Mg5HgSe5Te (P3m1)

This crystal was derived from Cd5HgSe5Te (P3m1; itself made from CdSe by substitution) by replacing Cd by Mg.

Structure relaxed by PBEsol in the program VASP. Relaxed separately: the machine-learned potential PET-OMat-S.

Computing times, on virtual CPUs of a shared server
Method | k-points | One run
PBEsol (VASP) | 7×7×1 | 1.9 min on 1 CPU
PET-OMat-S | n/a | under 1 s on 1 CPU
One run is the wall time to compute the 12-atom cell from scratch, at fixed geometry with those k-points, plus any analysis of its bands, orbitals and charges, which differs between methods.

Spin-orbit coupling is left out of the properties listed below, though the crystal holds Hg and Te.

data_Mg5HgSe5Te
_symmetry_space_group_name_H-M 'P3m1'
_symmetry_Int_Tables_number 156
_cell_length_a 4.3
_cell_length_b 4.3
_cell_length_c 20.798
_cell_angle_alpha 90
_cell_angle_beta 90
_cell_angle_gamma 120
loop_
_atom_site_label
_atom_site_fract_x
_atom_site_fract_y
_atom_site_fract_z
Se1 0.6667 0.3333 0.2974
Se2 0.6667 0.3333 0.6292
Se3 0.3333 0.6667 0.47
Se4 0.6667 0.3333 0.9494
Se5 0.3333 0.6667 0.7893
Mg1 0.6667 0.3333 0.173
Mg2 0.6667 0.3333 0.5052
Mg3 0.3333 0.6667 0.6655
Mg4 0.6667 0.3333 0.8256
Mg5 0.3333 0.6667 0.9854
Te1 0.3333 0.6667 0.1198
Hg1 0.3333 0.6667 0.3419

Hg has 4 Se at 2.65 to 2.66 Å.

Band gap (eV): PBEsol gives 0.54
Formation energy (eV/atom): PBEsol gives −0.968, PET-OMat-S gives −1.001
Volume per atom (Å³): PBEsol gives 27.75, PET-OMat-S gives 28.77
Bulk modulus (GPa): PET-OMat-S gives 42
Harmonic-mean electron mass (m_e): PBEsol gives 0.127
Harmonic-mean hole mass (m_e): PBEsol gives 0.41

In PBEsol the gap is direct; the valence edge is mainly Te p. Local-orbital LDA in the program CP2K has no result, as its relaxation didn't settle in 14 steps.

At 0 K, PET-OMat-S finds no imaginary vibration in a supercell of 48 atoms.